Relaxed structures: TaNb7As2P6

One point defect at a time was put into TaNb7As2P6: P vacancy (site 1 of 6); As vacancy (next to 6 Nb); Nb vacancy (site 2 of 7). The perfect cell has 32 atoms. Its lattice was held, and the atoms relaxed.

TaNb7As2P6 (Cm), relaxed in r2SCAN:
{"group": "Cm", "cell": {"a": 15.35, "b": 3.356, "c": 12.003, "beta": 122.29}, "sites": [["As", "2a", 0.2077, 0, 0.8765], ["As", "2a", 0.208, 0.5, 0.377], ["Nb", "2a", 0.0575, 0.5, 0.8091], ["Nb", "2a", 0.058, 0, 0.3096], ["Nb", "2a", 0.1235, 0, 0.6212], ["Nb", "2a", 0.124, 0.5, 0.1219], ["Nb", "2a", 0.3163, 0.5, 0.0686], ["Nb", "2a", 0.377, 0.5, 0.3757], ["Nb", "2a", 0.3772, 0, 0.8755], ["P", "2a", 0.0202, 0.5, 0.437], ["P", "2a", 0.0205, 0, 0.9374], ["P", "2a", 0.2709, 0.5, 0.6882], ["P", "2a", 0.271, 0, 0.189], ["P", "2a", 0.4582, 0.5, 0.6241], ["P", "2a", 0.4586, 0, 0.1243], ["Ta", "2a", 0.3166, 0, 0.5691]]}

TaNb7As2P6 (Cm), relaxed in PBEsol:
{"group": "Cm", "cell": {"a": 15.195, "b": 3.336, "c": 11.843, "beta": 121.89}, "sites": [["As", "2a", 0.2076, 0, 0.8769], ["As", "2a", 0.2077, 0.5, 0.377], ["Nb", "2a", 0.0575, 0.5, 0.8088], ["Nb", "2a", 0.0579, 0, 0.3091], ["Nb", "2a", 0.1237, 0, 0.621], ["Nb", "2a", 0.1241, 0.5, 0.1215], ["Nb", "2a", 0.3165, 0.5, 0.0686], ["Nb", "2a", 0.377, 0.5, 0.3754], ["Nb", "2a", 0.3771, 0, 0.8754], ["P", "2a", 0.02, 0.5, 0.4371], ["P", "2a", 0.0203, 0, 0.9375], ["P", "2a", 0.2707, 0.5, 0.6889], ["P", "2a", 0.2709, 0, 0.1894], ["P", "2a", 0.4585, 0.5, 0.6242], ["P", "2a", 0.4585, 0, 0.1243], ["Ta", "2a", 0.3168, 0, 0.569]]}

A neutral P vacancy (site 1 of 6) in TaNb7As2P6 (Cm), 32-atom cell, relaxed in r2SCAN:
31
Lattice="0 -6.7122 0 7.6749 -1.678 0.0221 1.2335 1.678 10.1501" pbc="T T T"
P 6.952 -1.675 0.653
Nb 1.097 -5.08 1.278
As 3.749 -5.033 1.266
As 3.673 -1.673 1.268
Nb 1.078 -1.641 1.281
Nb 5.581 -6.75 1.947
Nb 5.575 -3.311 1.954
P 1.485 -3.361 3.121
P 1.52 0.003 3.173
Nb 3.339 -5.028 3.847
P 5.9 -5.034 3.778
P 5.886 -1.676 3.842
Nb 3.327 -1.685 3.858
Ta 7.717 -6.709 4.39
Ta 7.715 -3.359 4.388
P 3.733 -3.36 5.728
P 3.737 0.003 5.724
Nb 5.544 -5.028 6.347
As 8.144 -5.037 6.344
As 8.14 -1.678 6.344
Nb 5.54 -1.686 6.356
Nb 2.333 -5.036 7.02
Nb 2.336 -1.678 7.017
P 5.959 0.004 8.234
P 6.007 -3.36 8.277
Nb 7.78 -5.079 8.92
P 2.649 -3.344 8.915
Nb 7.775 -1.633 8.924
P 2.647 -0.014 8.918
Nb 4.492 -5.029 9.467
Nb 4.495 -1.682 9.465

A neutral P vacancy (site 1 of 6) in TaNb7As2P6 (Cm), 32-atom cell, relaxed in PBEsol:
31
Lattice="0 -6.6723 0 7.5974 -1.6681 0.0565 1.2667 1.6681 10.0654" pbc="T T T"
P 6.89 -1.666 0.677
Nb 1.086 -5.039 1.269
As 3.712 -5.003 1.267
As 3.646 -1.663 1.269
Nb 1.066 -1.642 1.273
Nb 5.532 -6.7 1.955
Nb 5.526 -3.301 1.962
P 1.496 -3.341 3.102
P 1.522 0.002 3.14
Nb 3.318 -5 3.83
P 5.856 -5.004 3.773
Nb 3.31 -1.674 3.838
P 5.843 -1.665 3.829
Ta 7.657 -6.671 4.392
Ta 7.655 -3.338 4.389
P 3.725 -3.34 5.691
P 3.728 0.003 5.687
Nb 5.514 -4.999 6.316
As 8.093 -5.006 6.331
Nb 5.51 -1.674 6.325
As 8.089 -1.669 6.33
Nb 2.34 -5.006 6.971
Nb 2.344 -1.668 6.968
P 5.98 -3.34 8.22
P 5.945 0.004 8.187
P 2.665 -3.325 8.843
P 2.664 -0.012 8.847
Nb 7.74 -5.039 8.888
Nb 7.735 -1.634 8.891
Nb 4.484 -5.001 9.402
Nb 4.489 -1.67 9.399

A neutral As vacancy (next to 6 Nb) in TaNb7As2P6 (Cm), 32-atom cell, relaxed in r2SCAN:
31
Lattice="0 -6.7122 0 7.6749 -1.678 0.0221 1.2335 1.678 10.1501" pbc="T T T"
P 6.928 -5.035 0.662
P 6.947 -1.678 0.684
Nb 1.082 -5.034 1.259
Nb 1.081 -1.676 1.273
As 3.692 -1.674 1.259
Nb 5.552 -6.703 1.957
Nb 5.549 -3.367 1.954
P 1.534 -3.388 3.138
P 1.541 0.036 3.141
Nb 3.352 -5.031 3.846
P 5.874 -5.031 3.813
Nb 3.339 -1.68 3.848
P 5.895 -1.68 3.813
Ta 7.708 -6.71 4.378
Ta 7.711 -3.359 4.375
P 3.732 -3.357 5.723
P 3.728 0.002 5.717
Nb 5.536 -5.034 6.343
As 8.141 -5.033 6.341
As 8.146 -1.681 6.336
Nb 5.541 -1.678 6.353
Nb 2.341 -5.032 7.027
Nb 2.343 -1.681 7.026
P 5.967 -3.358 8.275
P 5.947 -0.001 8.253
Nb 7.803 -5.035 8.936
P 2.687 -3.358 8.928
Nb 7.794 -1.676 8.931
P 2.689 0 8.906
Nb 4.495 -5.027 9.471
Nb 4.496 -1.687 9.474

A neutral As vacancy (next to 6 Nb) in TaNb7As2P6 (Cm), 32-atom cell, relaxed in PBEsol:
31
Lattice="0 -6.6723 0 7.5974 -1.6681 0.0565 1.2667 1.6681 10.0654" pbc="T T T"
P 6.874 -5.007 0.684
P 6.878 -1.666 0.715
Nb 1.085 -5.006 1.255
Nb 1.071 -1.665 1.267
As 3.663 -1.665 1.261
Nb 5.493 -6.652 1.963
Nb 5.49 -3.359 1.961
P 1.537 -3.365 3.111
P 1.544 0.032 3.115
Nb 3.33 -5.001 3.82
P 5.832 -5.001 3.808
Nb 3.317 -1.671 3.834
P 5.848 -1.671 3.797
Ta 7.644 -6.67 4.374
Ta 7.65 -3.339 4.37
P 3.723 -3.338 5.684
P 3.719 0.003 5.677
Nb 5.508 -5.005 6.317
As 8.092 -5.003 6.322
Nb 5.51 -1.667 6.322
As 8.096 -1.67 6.317
Nb 2.349 -5.003 6.979
Nb 2.352 -1.669 6.978
P 5.953 -3.336 8.22
P 5.922 -0.002 8.21
P 2.71 0.002 8.839
Nb 7.76 -5.008 8.894
P 2.697 -3.339 8.853
Nb 7.757 -1.663 8.892
Nb 4.492 -4.985 9.418
Nb 4.492 -1.688 9.419

A neutral Nb vacancy (site 2 of 7) in TaNb7As2P6 (Cm), 32-atom cell, relaxed in r2SCAN:
31
Lattice="0 -6.7122 0 7.6749 -1.678 0.0221 1.2335 1.678 10.1501" pbc="T T T"
P 6.912 -5.016 0.708
P 6.896 -1.687 0.697
As 3.731 -5.1 1.248
Nb 1.091 -5.04 1.248
Nb 1.075 -1.666 1.247
As 3.706 -1.631 1.256
Nb 5.548 -3.355 1.949
P 1.475 -3.379 3.137
P 1.516 0.025 3.158
P 5.913 -5.053 3.834
Nb 3.35 -4.969 3.827
Nb 3.352 -1.741 3.839
P 5.915 -1.664 3.834
Ta 7.705 -6.713 4.422
Ta 7.704 -3.355 4.387
P 3.751 -3.351 5.738
P 3.731 0 5.677
Nb 5.541 -5.046 6.347
Nb 5.532 -1.663 6.34
As 8.14 -5.027 6.352
As 8.132 -1.685 6.362
Nb 2.341 -5.031 7.001
Nb 2.344 -1.679 6.999
P 5.977 -3.374 8.25
P 5.991 0.017 8.276
Nb 7.805 -5.033 8.944
P 2.668 -3.343 8.893
P 2.672 -0.012 8.888
Nb 7.812 -1.684 8.958
Nb 4.472 -5.032 9.447
Nb 4.51 -1.683 9.482

A neutral Nb vacancy (site 2 of 7) in TaNb7As2P6 (Cm), 32-atom cell, relaxed in PBEsol:
31
Lattice="0 -6.6723 0 7.5974 -1.6681 0.0565 1.2667 1.6681 10.0654" pbc="T T T"
P 6.839 -5.003 0.748
P 6.82 -1.66 0.737
Nb 1.092 -5.014 1.246
Nb 1.068 -1.653 1.247
As 3.726 -5.095 1.257
As 3.696 -1.599 1.264
Nb 5.495 -3.335 1.962
P 1.489 -3.354 3.109
P 1.52 0.019 3.136
Nb 3.327 -4.957 3.814
P 5.862 -5.045 3.8
Nb 3.327 -1.712 3.822
P 5.863 -1.634 3.802
Ta 7.652 -6.672 4.42
Ta 7.633 -3.336 4.378
P 3.715 0.001 5.647
P 3.74 -3.332 5.695
Nb 5.51 -5.017 6.31
As 8.089 -4.994 6.332
Nb 5.503 -1.652 6.306
As 8.08 -1.677 6.343
Nb 2.344 -5.002 6.957
Nb 2.348 -1.668 6.956
P 5.956 -3.348 8.192
P 5.972 0.012 8.218
P 2.684 -3.32 8.828
P 2.686 -0.015 8.826
Nb 7.76 -5.002 8.905
Nb 7.765 -1.674 8.923
Nb 4.466 -5.003 9.373
Nb 4.512 -1.672 9.425
